Relaxed structures: Mn3Ni3AsP2

The amount of Bi in Mn3Ni3AsP2 was varied, by putting it in place of one P atom (next to 6 Mn and 3 Ni) in cells of 27 and 18 atoms. In each cell the atoms and the lattice relaxed.

Mn3Ni3AsP2 (P-6), spin-polarized, relaxed in PBEsol (VASP):
{"group": "P-6", "cell": {"a": 5.882, "c": 3.424}, "sites": [["As", "1b", 0, 0, 0.5], ["Mn", "3j", 0.0748, 0.7201, 0], ["Ni", "3k", 0.4174, 0.0785, 0.5], ["P", "1d", "1/3", "2/3", 0.5], ["P", "1e", "2/3", "1/3", 0]]}

Bi substituting for P (next to 6 Mn and 3 Ni) in Mn3Ni3AsP2 (P-6), 16.7% Bi, spin-polarized, relaxed in PBEsol (VASP):
{"group": "R3", "cell": {"a": 10.371, "c": 10.43}, "sites": [["As", "9b", 0.0013, 0.6652, 0.1681], ["Bi", "3a", 0, 0, 0.5042], ["Mn", "9b", 0.0655, 0.8834, 0.9996], ["Mn", "9b", 0.0752, 0.8592, 0.6749], ["Mn", "9b", 0.0765, 0.8651, 0.3273], ["Ni", "9b", 0.1519, 0.3994, 0.1604], ["Ni", "9b", 0.1688, 0.4249, 0.498], ["Ni", "9b", 0.174, 0.4237, 0.8385], ["P", "3a", 0, 0, 0.1743], ["P", "3a", 0, 0, 0.8256], ["P", "9b", 0.0068, 0.3363, 0.6651]]}

Bi substituting for P (next to 6 Mn and 3 Ni) in Mn3Ni3AsP2 (P-6), 25% Bi, spin-polarized, relaxed in PBEsol (VASP):
{"group": "P-6", "cell": {"a": 6.037, "c": 7.005}, "sites": [["As", "1e", "2/3", "1/3", 0], ["As", "1f", "2/3", "1/3", 0.5], ["Bi", "1a", 0, 0, 0], ["Mn", "6l", 0.345, 0.2831, 0.268], ["Ni", "3j", 0.0846, 0.4459, 0], ["Ni", "3k", 0.0883, 0.4047, 0.5], ["P", "1b", 0, 0, 0.5], ["P", "2h", "1/3", "2/3", 0.256]]}
